Relaxed structures: Zn2SSe

A uniaxial stress strained Zn2SSe along [11-20]. Positive strain is tensile. The atoms and the rest of the lattice relaxed, so that the only stress is the imposed one.

Zn2SSe (P3m1), -1.5% uniaxial strain along [11-20], relaxed in r2SCAN (VASP):
{"group": "Cm", "cell": {"a": 6.801, "b": 3.847, "c": 25.658, "beta": 90.01}, "sites": [["S", "2a", 0.1662, 0.5, 0.5951], ["S", "2a", 0.1668, 0.5, 0.095], ["S", "2a", 0.1676, 0.5, 0.8451], ["S", "2a", 0.3377, 0, 0.2151], ["Se", "2a", 0.1666, 0.5, 0.3393], ["Se", "2a", 0.3371, 0, 0.7195], ["Se", "2a", 0.4952, 0.5, 0.4695], ["Se", "2a", 0.4957, 0.5, 0.9694], ["Zn", "2a", 0.1649, 0.5, 0.5044], ["Zn", "2a", 0.1653, 0.5, 0.0043], ["Zn", "2a", 0.1674, 0.5, 0.7544], ["Zn", "2a", 0.1687, 0.5, 0.2437], ["Zn", "2a", 0.3355, 0, 0.6237], ["Zn", "2a", 0.336, 0, 0.1238], ["Zn", "2a", 0.4971, 0.5, 0.3741], ["Zn", "2a", 0.4988, 0.5, 0.8736]]}

Zn2SSe (P3m1), -1.5% uniaxial strain along [11-20], relaxed in PBEsol (VASP):
{"group": "Cm", "cell": {"a": 6.767, "b": 3.826, "c": 25.539, "beta": 90.01}, "sites": [["S", "2a", 0.1659, 0.5, 0.5951], ["S", "2a", 0.166, 0.5, 0.0951], ["S", "2a", 0.1676, 0.5, 0.8451], ["S", "2a", 0.3383, 0, 0.2152], ["Se", "2a", 0.1677, 0.5, 0.3391], ["Se", "2a", 0.3385, 0, 0.7194], ["Se", "2a", 0.4946, 0.5, 0.9694], ["Se", "2a", 0.4947, 0.5, 0.4694], ["Zn", "2a", 0.1642, 0.5, 0.0045], ["Zn", "2a", 0.1643, 0.5, 0.5045], ["Zn", "2a", 0.1688, 0.5, 0.7545], ["Zn", "2a", 0.1691, 0.5, 0.2436], ["Zn", "2a", 0.3351, 0, 0.6236], ["Zn", "2a", 0.3352, 0, 0.1239], ["Zn", "2a", 0.4981, 0.5, 0.3741], ["Zn", "2a", 0.4985, 0.5, 0.8736]]}

Zn2SSe (P3m1), +1.5% uniaxial strain along [11-20], relaxed in r2SCAN (VASP):
{"group": "Cm", "cell": {"a": 6.724, "b": 3.964, "c": 25.508, "beta": 90.02}, "sites": [["S", "2a", 0.1705, 0.5, 0.2155], ["S", "2a", 0.3326, 0, 0.0953], ["S", "2a", 0.3329, 0, 0.5953], ["S", "2a", 0.335, 0, 0.8455], ["Se", "2a", 0.172, 0.5, 0.7199], ["Se", "2a", 0.333, 0, 0.3397], ["Se", "2a", 0.4952, 0.5, 0.4697], ["Se", "2a", 0.4952, 0.5, 0.9698], ["Zn", "2a", 0.1684, 0.5, 0.1236], ["Zn", "2a", 0.1686, 0.5, 0.6234], ["Zn", "2a", 0.3315, 0, 0.0039], ["Zn", "2a", 0.3316, 0, 0.5039], ["Zn", "2a", 0.3347, 0, 0.2434], ["Zn", "2a", 0.3358, 0, 0.7541], ["Zn", "2a", 0.4967, 0.5, 0.3736], ["Zn", "2a", 0.4996, 0.5, 0.8734]]}

Zn2SSe (P3m1), +1.5% uniaxial strain along [11-20], relaxed in PBEsol (VASP):
{"group": "Cm", "cell": {"a": 6.686, "b": 3.942, "c": 25.394, "beta": 90.01}, "sites": [["S", "2a", 0.1717, 0.5, 0.2155], ["S", "2a", 0.3326, 0, 0.5954], ["S", "2a", 0.3327, 0, 0.0954], ["S", "2a", 0.3344, 0, 0.8454], ["Se", "2a", 0.1721, 0.5, 0.7197], ["Se", "2a", 0.3345, 0, 0.3395], ["Se", "2a", 0.4942, 0.5, 0.9697], ["Se", "2a", 0.4944, 0.5, 0.4697], ["Zn", "2a", 0.1685, 0.5, 0.6233], ["Zn", "2a", 0.1686, 0.5, 0.1236], ["Zn", "2a", 0.3305, 0, 0.0041], ["Zn", "2a", 0.3307, 0, 0.5041], ["Zn", "2a", 0.3358, 0, 0.7542], ["Zn", "2a", 0.3359, 0, 0.2433], ["Zn", "2a", 0.4982, 0.5, 0.3737], ["Zn", "2a", 0.4987, 0.5, 0.8733]]}

Zn2SSe (P3m1), +3% uniaxial strain along [11-20], relaxed in r2SCAN (VASP):
{"group": "Cm", "cell": {"a": 6.679, "b": 4.023, "c": 25.446, "beta": 90.01}, "sites": [["S", "2a", 0.1757, 0.5, 0.2156], ["S", "2a", 0.3328, 0, 0.5954], ["S", "2a", 0.3334, 0, 0.0954], ["S", "2a", 0.3354, 0, 0.8455], ["Se", "2a", 0.1772, 0.5, 0.72], ["Se", "2a", 0.3328, 0, 0.3397], ["Se", "2a", 0.4891, 0.5, 0.4699], ["Se", "2a", 0.4901, 0.5, 0.97], ["Zn", "2a", 0.1711, 0.5, 0.6233], ["Zn", "2a", 0.1716, 0.5, 0.1236], ["Zn", "2a", 0.3286, 0, 0.5038], ["Zn", "2a", 0.3295, 0, 0.0039], ["Zn", "2a", 0.3374, 0, 0.2433], ["Zn", "2a", 0.3378, 0, 0.7539], ["Zn", "2a", 0.4934, 0.5, 0.3735], ["Zn", "2a", 0.4976, 0.5, 0.8733]]}

Zn2SSe (P3m1), +3% uniaxial strain along [11-20], relaxed in PBEsol (VASP):
{"group": "Cm", "cell": {"a": 6.644, "b": 4.0, "c": 25.32, "beta": 90.02}, "sites": [["S", "2a", 0.1771, 0.5, 0.2156], ["S", "2a", 0.3317, 0, 0.5955], ["S", "2a", 0.3321, 0, 0.0955], ["S", "2a", 0.3354, 0, 0.8455], ["Se", "2a", 0.1777, 0.5, 0.7199], ["Se", "2a", 0.335, 0, 0.3396], ["Se", "2a", 0.4888, 0.5, 0.9699], ["Se", "2a", 0.4888, 0.5, 0.4699], ["Zn", "2a", 0.1698, 0.5, 0.6232], ["Zn", "2a", 0.1703, 0.5, 0.1235], ["Zn", "2a", 0.3281, 0, 0.004], ["Zn", "2a", 0.3281, 0, 0.504], ["Zn", "2a", 0.3383, 0, 0.754], ["Zn", "2a", 0.339, 0, 0.2432], ["Zn", "2a", 0.4957, 0.5, 0.3735], ["Zn", "2a", 0.4974, 0.5, 0.8732]]}

Zn2SSe (P3m1), +3% uniaxial strain along [11-20], other dimensions held, relaxed in r2SCAN (VASP):
{"group": "Cm", "cell": {"a": 6.764, "b": 4.023, "c": 25.583, "beta": 90.0}, "sites": [["S", "2a", 0.1729, 0.5, 0.2157], ["S", "2a", 0.3322, 0, 0.0953], ["S", "2a", 0.3323, 0, 0.5954], ["S", "2a", 0.3361, 0, 0.8454], ["Se", "2a", 0.174, 0.5, 0.7201], ["Se", "2a", 0.3344, 0, 0.3399], ["Se", "2a", 0.4921, 0.5, 0.4699], ["Se", "2a", 0.4927, 0.5, 0.97], ["Zn", "2a", 0.0002, 0, 0.8733], ["Zn", "2a", 0.1685, 0.5, 0.1236], ["Zn", "2a", 0.1686, 0.5, 0.6234], ["Zn", "2a", 0.3292, 0, 0.5037], ["Zn", "2a", 0.3299, 0, 0.0037], ["Zn", "2a", 0.3364, 0, 0.2434], ["Zn", "2a", 0.3366, 0, 0.7538], ["Zn", "2a", 0.4972, 0.5, 0.3735]]}

Zn2SSe (P3m1), +3% uniaxial strain along [11-20], other dimensions held, relaxed in PBEsol (VASP):
{"group": "Cm", "cell": {"a": 6.727, "b": 4.0, "c": 25.467, "beta": 90.0}, "sites": [["S", "2a", 0.1736, 0.5, 0.2156], ["S", "2a", 0.332, 0, 0.5954], ["S", "2a", 0.3322, 0, 0.0954], ["S", "2a", 0.335, 0, 0.8455], ["Se", "2a", 0.1742, 0.5, 0.7199], ["Se", "2a", 0.335, 0, 0.3397], ["Se", "2a", 0.4923, 0.5, 0.9699], ["Se", "2a", 0.4925, 0.5, 0.4699], ["Zn", "2a", 0.1683, 0.5, 0.6232], ["Zn", "2a", 0.1686, 0.5, 0.1235], ["Zn", "2a", 0.3296, 0, 0.0039], ["Zn", "2a", 0.3298, 0, 0.5039], ["Zn", "2a", 0.3368, 0, 0.7539], ["Zn", "2a", 0.3371, 0, 0.2432], ["Zn", "2a", 0.4977, 0.5, 0.3736], ["Zn", "2a", 0.4986, 0.5, 0.8732]]}
